Relaxed structures: InGaSe3

Films of InGaSe3 with (010) faces were cut to different thicknesses. Each has the bulk's composition, and bare surfaces. Indices refer to the conventional cell of the ordered crystal (Cc). The in-plane lattice was held at the bulk's, and all atoms relaxed.

InGaSe3 (Cc), relaxed in HSE06:
{"group": "Cc", "cell": {"a": 7.006, "b": 12.137, "c": 7.016, "beta": 111.19}, "sites": [["Ga", "4a", 0.03, 0.2513, 0.5017], ["In", "4a", 0.0002, 0.0902, 0.0022], ["Se", "4a", 0.1146, 0.4088, 0.3554], ["Se", "4a", 0.1514, 0.2644, 0.8786], ["Se", "4a", 0.1687, 0.0845, 0.4028]]}

InGaSe3 (Cc), relaxed in r2SCAN+D3(BJ)-ATM:
{"group": "Cc", "cell": {"a": 6.934, "b": 11.963, "c": 6.962, "beta": 111.04}, "sites": [["Ga", "4a", 0.4716, 0.2469, 0.9995], ["In", "4a", 0.4995, 0.4105, 0.4986], ["Se", "4a", 0.3246, 0.4137, 0.0961], ["Se", "4a", 0.3509, 0.2321, 0.6211], ["Se", "4a", 0.3885, 0.0859, 0.144]]}

The (010) surface of InGaSe3 (Cc), 6.0 Å film, relaxed in HSE06:
10
Lattice="7.0166 -0.0212 0 -2.5154 6.5406 0 0 0 16.9177" pbc="T T F"
Se 4.664 4.147 6.006
Se 2.255 1.25 7.09
In -2.317 6.214 7.504
Ga 5.593 3.345 8.026
Se 0.876 4.38 8.03
Ga 3.343 0.085 8.891
Se 5.642 1.099 8.887
In 2.449 2.934 9.414
Se 4.506 4.51 9.828
Se 2.413 0.887 10.912

The (010) surface of InGaSe3 (Cc), 6.0 Å film, relaxed in PBEsol:
10
Lattice="6.9223 -0.0007 0 -2.4629 6.4209 0 0 0 16.9177" pbc="T T F"
Se 4.525 4.04 6.067
Se 2.265 1.28 7.017
In -2.233 6.125 7.52
Se 0.892 4.291 7.934
Ga 5.528 3.298 8.079
Ga 3.298 0.088 8.838
Se 5.585 1.081 8.984
In 2.46 2.915 9.397
Se 4.495 4.49 9.901
Se 2.295 0.83 10.85

The (010) surface of InGaSe3 (Cc), 6.0 Å film, relaxed in r2SCAN:
10
Lattice="7.0042 -0.0139 0 -2.5042 6.5194 0 0 0 16.9177" pbc="T T F"
Se 4.65 4.122 6.013
Se 2.26 1.253 7.069
In -2.305 6.198 7.501
Ga 5.586 3.347 8.039
Se 0.881 4.373 8.019
Ga 3.336 0.094 8.879
Se 5.635 1.106 8.899
In 2.449 2.931 9.417
Se 4.51 4.506 9.848
Se 2.4 0.869 10.905

The (010) surface of InGaSe3 (Cc), 6.0 Å film, relaxed in r2SCAN+D3(BJ)-ATM:
10
Lattice="6.9616 -0.0069 0 -2.4826 6.4744 0 0 0 16.9177" pbc="T T F"
Se 4.605 4.084 6.023
Se 2.257 1.258 7.053
In -2.28 6.166 7.485
Se 0.887 4.34 8.001
Ga 5.555 3.33 8.05
Ga 3.315 0.096 8.868
Se 5.609 1.099 8.917
In 2.442 2.925 9.433
Se 4.496 4.492 9.865
Se 2.365 0.85 10.895

The (010) surface of InGaSe3 (Cc), 11.9 Å film, relaxed in HSE06:
20
Lattice="7.0166 -0.0212 0 -2.5154 6.5406 0 0 0 22.8705" pbc="T T F"
Se 2.637 0.974 6.105
Se 4.279 4.363 6.755
In 0.605 0.171 7.375
Ga 3.58 0.174 8.105
Se 0.941 4.173 8.116
Ga 5.6 3.527 8.485
Se 5.688 1.108 8.816
Se 2.032 0.534 9.926
In 2.112 3.095 10.192
Se 4.465 4.192 10.581
Se 0.956 4.202 12.289
In 5.62 3.084 12.679
Se 5.541 0.524 12.944
Se 2.18 1.118 14.054
Ga 2.092 3.538 14.385
Ga 0.072 0.185 14.765
Se 4.449 4.162 14.755
In 4.114 0.16 15.495
Se 0.77 4.373 16.116
Se 6.145 0.964 16.766

The (010) surface of InGaSe3 (Cc), 11.9 Å film, relaxed in PBEsol:
20
Lattice="6.9223 -0.0007 0 -2.4629 6.4209 0 0 0 22.8705" pbc="T T F"
Se 2.636 1.043 6.202
Se 4.169 4.291 6.808
In 0.618 0.169 7.467
Se 0.96 4.065 8.085
Ga 3.563 0.161 8.178
Ga 5.523 3.49 8.54
Se 5.632 1.094 8.969
Se 2.011 0.459 10.014
In 2.078 3.03 10.211
Se 4.384 4.216 10.61
Se 0.923 4.216 12.26
In 5.54 3.03 12.66
Se 5.472 0.459 12.857
Se 2.171 1.095 13.902
Ga 2.061 3.491 14.331
Ga 0.102 0.161 14.693
Se 4.421 4.064 14.786
In 4.079 0.169 15.404
Se 0.708 4.291 16.063
Se 6.097 1.043 16.668

The (010) surface of InGaSe3 (Cc), 11.9 Å film, relaxed in r2SCAN:
20
Lattice="7.0042 -0.0139 0 -2.5042 6.5194 0 0 0 22.8705" pbc="T T F"
Se 2.647 0.986 6.134
Se 4.275 4.35 6.756
In 0.608 0.173 7.399
Ga 3.574 0.169 8.132
Se 0.94 4.151 8.112
Ga 5.585 3.521 8.495
Se 5.675 1.106 8.851
Se 2.04 0.523 9.965
In 2.107 3.089 10.202
Se 4.453 4.212 10.582
Se 0.951 4.218 12.289
In 5.61 3.082 12.669
Se 5.543 0.517 12.906
Se 2.173 1.113 14.02
Ga 2.083 3.528 14.376
Ga 0.071 0.176 14.739
Se 4.442 4.144 14.759
In 4.11 0.166 15.472
Se 0.773 4.357 16.115
Se 6.149 0.979 16.737

The (010) surface of InGaSe3 (Cc), 11.9 Å film, relaxed in r2SCAN+D3(BJ)-ATM:
20
Lattice="6.9616 -0.0069 0 -2.4826 6.4744 0 0 0 22.8705" pbc="T T F"
Se 2.646 1.003 6.18
Se 4.246 4.323 6.766
In 0.604 0.175 7.426
Se 0.942 4.113 8.121
Ga 3.558 0.162 8.175
Ga 5.547 3.503 8.515
Se 5.649 1.1 8.906
Se 2.032 0.506 10.011
In 2.093 3.066 10.22
Se 4.417 4.216 10.588
Se 0.936 4.219 12.283
In 5.574 3.062 12.651
Se 5.513 0.503 12.86
Se 2.168 1.104 13.965
Ga 2.066 3.506 14.356
Ga 0.077 0.165 14.696
Se 4.423 4.109 14.75
In 4.085 0.171 15.445
Se 0.765 4.327 16.105
Se 6.127 0.999 16.69

The (010) surface of InGaSe3 (Cc), 17.9 Å film, relaxed in HSE06:
30
Lattice="7.0166 -0.0212 0 -2.5154 6.5406 0 0 0 28.8234" pbc="T T F"
Se 2.717 1.045 6.042
Se 4.352 4.439 6.659
In 0.672 0.246 7.286
Ga 3.647 0.25 8.051
Se 1.006 4.247 8.089
Ga -1.361 3.625 8.403
Se 5.764 1.188 8.73
Se 2.104 0.601 9.872
In 2.17 3.156 10.164
Se 4.513 4.299 10.485
Se 1.037 4.173 12.337
In 5.652 3.112 12.532
Se 5.538 0.595 12.565
Se 2.14 0.834 14.179
Ga 6.831 0.027 14.438
Ga 2.065 3.308 14.385
Se 4.391 4.094 14.645
Se 0.772 3.876 16.259
In 0.886 6.393 16.292
Se 5.803 0.892 16.487
Se 2.263 1.039 18.339
In 4.421 6.416 18.659
Se 4.355 3.861 18.951
Se 0.998 4.469 20.093
Ga 3.405 0.344 20.42
Se 5.772 0.966 20.734
Ga -1.119 3.531 20.772
In 2.923 3.505 21.537
Se 2.101 1.179 22.164
Se 4.968 4.305 22.781

The (010) surface of InGaSe3 (Cc), 17.9 Å film, relaxed in PBEsol:
30
Lattice="6.9223 -0.0007 0 -2.4629 6.4209 0 0 0 28.8234" pbc="T T F"
Se 2.734 1.11 6.193
Se 4.251 4.371 6.769
In 0.701 0.246 7.431
Se 1.034 4.133 8.111
Ga 3.648 0.23 8.176
Ga -1.338 3.567 8.513
Se 5.724 1.175 8.938
Se 2.102 0.518 10.014
In 2.146 3.085 10.238
Se 4.435 4.33 10.565
Se 1.011 4.184 12.365
Se 5.402 0.565 12.564
In 5.564 3.084 12.578
Se 2.114 0.792 14.085
Ga 6.718 0.034 14.441
Ga 2.025 3.245 14.383
Se 4.344 4.002 14.738
In 0.871 6.294 16.246
Se 0.71 3.776 16.26
Se 5.704 0.973 16.459
Se 2.205 1.12 18.258
In 4.375 6.295 18.585
Se 4.331 3.728 18.81
Se 1.031 4.386 19.886
Ga 3.355 0.356 20.31
Ga -1.044 3.441 20.648
Se 5.726 0.922 20.713
In 2.931 3.456 21.392
Se 2.021 1.16 22.054
Se 4.964 4.32 22.63

The (010) surface of InGaSe3 (Cc), 17.9 Å film, relaxed in r2SCAN:
30
Lattice="7.0042 -0.0139 0 -2.5042 6.5194 0 0 0 28.8234" pbc="T T F"
Se 2.734 1.058 6.096
Se 4.352 4.421 6.679
In 0.676 0.243 7.319
Ga 3.642 0.243 8.105
Se 1.009 4.223 8.107
Ga -1.36 3.609 8.433
Se 5.758 1.185 8.779
Se 2.118 0.587 9.937
In 2.166 3.146 10.199
Se 4.502 4.314 10.503
Se 1.03 4.19 12.359
Se 5.532 0.596 12.546
In 5.637 3.116 12.549
Se 2.129 0.832 14.151
Ga 6.808 0.032 14.43
Ga 2.053 3.298 14.393
Se 4.379 4.084 14.673
Se 0.778 3.862 16.278
In 0.883 6.383 16.275
Se 5.784 0.923 16.464
Se 2.252 1.062 18.32
In 4.416 6.399 18.625
Se 4.368 3.839 18.886
Se 1.003 4.451 20.044
Ga 3.395 0.342 20.391
Se 5.763 0.957 20.716
Ga -1.112 3.51 20.719
In 2.926 3.496 21.504
Se 2.102 1.168 22.144
Se 4.984 4.311 22.727

The (010) surface of InGaSe3 (Cc), 17.9 Å film, relaxed in r2SCAN+D3(BJ)-ATM:
30
Lattice="6.9616 -0.0069 0 -2.4826 6.4744 0 0 0 28.8234" pbc="T T F"
Se 2.731 1.064 6.159
Se 4.322 4.386 6.712
In 0.671 0.24 7.363
Se 1.011 4.179 8.14
Ga 3.625 0.23 8.166
Ga -1.355 3.579 8.475
Se 5.73 1.173 8.85
Se 2.113 0.565 10.007
In 2.153 3.119 10.243
Se 4.468 4.316 10.533
Se 1.022 4.196 12.381
Se 5.499 0.598 12.533
In 5.603 3.113 12.567
Se 2.123 0.83 14.124
Ga 6.765 0.044 14.422
Ga 2.043 3.285 14.401
Se 4.363 4.063 14.7
Se 0.777 3.839 16.291
In 0.881 6.354 16.257
Se 5.744 0.955 16.443
Se 2.228 1.082 18.29
In 4.392 6.353 18.58
Se 4.352 3.798 18.816
Se 1.008 4.413 19.974
Ga 3.367 0.338 20.348
Se 5.733 0.938 20.683
Ga -1.097 3.471 20.657
In 2.91 3.474 21.46
Se 2.082 1.153 22.112
Se 4.97 4.298 22.664
